Relaxed structures: Ba4Mg2RhCu

In Ba4Mg2RhCu, one Cu atom in 4 was replaced by Ag or Au. All runs used one cell of 32 atoms, in which the atoms and the lattice relaxed.

Ba4Mg2RhCu (P-6m2), relaxed in HSE06:
{"group": "P-6m2", "cell": {"a": 4.682, "c": 17.563}, "sites": [["Ba", "2g", 0, 0, 0.1215], ["Ba", "2i", "2/3", "1/3", 0.3677], ["Cu", "1d", "1/3", "2/3", 0.5], ["Mg", "1b", 0, 0, 0.5], ["Mg", "1e", "2/3", "1/3", 0], ["Rh", "1c", "1/3", "2/3", 0]]}

Ag substituting for Cu in Ba4Mg2RhCu (P-6m2), 1 in 4, relaxed in r2SCAN:
{"group": "P-6m2", "cell": {"a": 9.353, "c": 17.57}, "sites": [["Ag", "1b", 0, 0, 0.5], ["Ba", "2h", "1/3", "2/3", 0.1222], ["Ba", "2i", "2/3", "1/3", 0.3649], ["Ba", "6n", 0.1678, 0.3356, 0.3691], ["Ba", "6n", 0.3332, 0.1666, 0.122], ["Cu", "3k", 0.002, 0.501, 0.5], ["Mg", "1d", "1/3", "2/3", 0.5], ["Mg", "1e", "2/3", "1/3", 0], ["Mg", "3j", 0.1667, 0.3334, 0], ["Mg", "3k", 0.345, 0.1725, 0.5], ["Rh", "1a", 0, 0, 0], ["Rh", "3j", 0.5001, 0.0001, 0]]}

Ag substituting for Cu in Ba4Mg2RhCu (P-6m2), 1 in 4, relaxed in PBEsol:
{"group": "P-6m2", "cell": {"a": 9.233, "c": 16.748}, "sites": [["Ag", "1b", 0, 0, 0.5], ["Ba", "2h", "1/3", "2/3", 0.1244], ["Ba", "2i", "2/3", "1/3", 0.3628], ["Ba", "6n", 0.168, 0.336, 0.3661], ["Ba", "6n", 0.3332, 0.1666, 0.1244], ["Cu", "3k", 0.0021, 0.5011, 0.5], ["Mg", "1d", "1/3", "2/3", 0.5], ["Mg", "1e", "2/3", "1/3", 0], ["Mg", "3j", 0.1667, 0.3334, 0], ["Mg", "3k", 0.3435, 0.1718, 0.5], ["Rh", "1a", 0, 0, 0], ["Rh", "3j", 0.5, 0.0001, 0]]}

Ag substituting for Cu in Ba4Mg2RhCu (P-6m2), 1 in 4, relaxed in HSE06:
{"group": "P-6m2", "cell": {"a": 9.392, "c": 17.578}, "sites": [["Ag", "1b", 0, 0, 0.5], ["Ba", "2h", "1/3", "2/3", 0.1212], ["Ba", "2i", "2/3", "1/3", 0.3644], ["Ba", "6n", 0.1676, 0.3353, 0.3677], ["Ba", "6n", 0.3333, 0.1666, 0.1211], ["Cu", "3k", 0.0017, 0.5009, 0.5], ["Mg", "1d", "1/3", "2/3", 0.5], ["Mg", "1e", "2/3", "1/3", 0], ["Mg", "3j", 0.1667, 0.3334, 0], ["Mg", "3k", 0.3434, 0.1717, 0.5], ["Rh", "1a", 0, 0, 0], ["Rh", "3j", 0.5001, 0.0001, 0]]}

Au substituting for Cu in Ba4Mg2RhCu (P-6m2), 1 in 4, relaxed in r2SCAN:
{"group": "P-6m2", "cell": {"a": 9.334, "c": 17.555}, "sites": [["Au", "1b", 0, 0, 0.5], ["Ba", "2h", "1/3", "2/3", 0.1225], ["Ba", "2i", "2/3", "1/3", 0.3669], ["Ba", "6n", 0.1666, 0.3332, 0.3694], ["Ba", "6n", 0.3332, 0.1666, 0.1223], ["Cu", "3k", 0.0006, 0.5003, 0.5], ["Mg", "1d", "1/3", "2/3", 0.5], ["Mg", "1e", "2/3", "1/3", 0], ["Mg", "3j", 0.1667, 0.3334, 0], ["Mg", "3k", 0.3394, 0.1697, 0.5], ["Rh", "1a", 0, 0, 0], ["Rh", "3j", 0, 0.5, 0]]}

Au substituting for Cu in Ba4Mg2RhCu (P-6m2), 1 in 4, relaxed in PBEsol:
{"group": "P-6m2", "cell": {"a": 9.219, "c": 16.743}, "sites": [["Au", "1b", 0, 0, 0.5], ["Ba", "2h", "1/3", "2/3", 0.1247], ["Ba", "2i", "2/3", "1/3", 0.3638], ["Ba", "6n", 0.1667, 0.3333, 0.3669], ["Ba", "6n", 0.3332, 0.1666, 0.1246], ["Cu", "3k", 0.0011, 0.5005, 0.5], ["Mg", "1d", "1/3", "2/3", 0.5], ["Mg", "1e", "2/3", "1/3", 0], ["Mg", "3j", 0.1667, 0.3334, 0], ["Mg", "3k", 0.3405, 0.1703, 0.5], ["Rh", "1a", 0, 0, 0], ["Rh", "3j", 0.5, 0, 0]]}

Au substituting for Cu in Ba4Mg2RhCu (P-6m2), 1 in 4, relaxed in HSE06:
{"group": "P-6m2", "cell": {"a": 9.373, "c": 17.563}, "sites": [["Au", "1b", 0, 0, 0.5], ["Ba", "2h", "1/3", "2/3", 0.1216], ["Ba", "2i", "2/3", "1/3", 0.3662], ["Ba", "6n", 0.1663, 0.3326, 0.3683], ["Ba", "6n", 0.3332, 0.1666, 0.1214], ["Cu", "3k", 0.0002, 0.5001, 0.5], ["Mg", "1d", "1/3", "2/3", 0.5], ["Mg", "1e", "2/3", "1/3", 0], ["Mg", "3j", 0.1667, 0.3335, 0], ["Mg", "3k", 0.3379, 0.1689, 0.5], ["Rh", "1a", 0, 0, 0], ["Rh", "3j", 0, 0.5, 0]]}
